Magnetic moments of GdFe6Ge5Si (Cmcm)

The starting structure is that of TbFe6Ge6 (Cmcm), with Tb replaced by Gd, and the Ge on one of its sites replaced by Si.

VASP relaxed the atoms and the lattice in PBE+U, with PBE PAW potentials (Si, Fe_pv, Ge_d, Gd), a 520 eV cutoff, Gaussian smearing of 0.1 eV, U = 6 eV on Gd f and 4×4×5 k-points along the computed cell's own vectors. The spins are collinear and spin–orbit coupling is left out, so no moment has an orbital part. An atom's moment is the part within a sphere round it, so the atoms' moments needn't add up to the cell's. In a test, such moments on V to Ni lay typically 0.2 to 0.4 μB from measured ordered moments. In a test, a search of spin orders like the one below ended with antiparallel spins for three in four known antiferromagnets, and with parallel ones for seven in eight ferromagnets.

Computing times, on virtual CPUs of a shared Intel Xeon server
Method | k-points | Work | Runs | Total CPU time
PBE+U (VASP) | 4×4×5 | 1 cell of 26 atoms, relaxed | 4 | 25 h
A total includes any relaxation, mostly from another method's geometry, and further runs for band edges, spin states, other properties or references, whose cells and meshes can differ.

The PBE+U formation energy is against the pure elements, each relaxed by the same method, and has no fitted corrections. In a test on known compounds, such values lay typically 0.05 eV per atom from measured enthalpies, and over 0.18 in one case of ten. It doesn't show whether the crystal is stable against other compounds.

The crystal is orthorhombic (Cmcm). Its 26-atom cell in POSCAR format:
GdFe6Ge5Si
1.0
4.0683 -8.8145 0
4.0683 8.8145 0
0 0 5.0972
Si Fe Ge Gd
2 12 10 2
Direct
0.5386 0.4614 0.25
0.4614 0.5386 0.75
0.1301 0.377 0.75
0.8699 0.623 0.25
0.7433 0.7433 0
0.2567 0.2567 0.5
0.2567 0.2567 0
0.7433 0.7433 0.5
0 0.5 0
0 0.5 0.5
0.5 0 0
0.5 0 0.5
0.377 0.1301 0.25
0.623 0.8699 0.75
0.7746 0.5284 0.75
0.2254 0.4716 0.25
0.7026 0.2974 0.25
0.2974 0.7026 0.75
0.212 0.788 0.25
0.788 0.212 0.75
0.0413 0.9587 0.25
0.9587 0.0413 0.75
0.4716 0.2254 0.75
0.5284 0.7746 0.25
0.1278 0.8722 0.75
0.8722 0.1278 0.25

Spin moments in μB, in the same order of atoms:
PBE+U: −0.06 −0.06 1.97 1.97 1.90 1.90 1.90 1.90 1.99 1.99 1.99 1.99 1.97 1.97 −0.05 −0.05 −0.06 −0.06 −0.06 −0.06 −0.06 −0.06 −0.05 −0.05 −6.95 −6.95

Property | Method and value
Net spin moment of the 26-atom cell | PBE+U gives 7.76 μB
Formation energy | PBE+U gives −0.286 eV/atom
Volume | PBE+U gives 14.06 Å³ per atom

In PBE+U the state given has antiparallel spins that don't cancel, and no gap or one of under 0.1 eV. Its spins started with sizes of 3 μB on Fe and 7 μB on Gd. The crystal was first relaxed from a start with the spin of Gd opposed to those of the 3d metals, and two other patterns of signs were then tried at that geometry. The first state is the one given. The nearest other had parallel spins, with a net moment of 36.16 μB for this cell, and lay 9 meV per atom of Fe or Gd above it. So small a difference leaves the true order open. The relaxation kept the symmetry of the atoms and their starting spins. Any distortions of under 0.02 Å were then averaged out.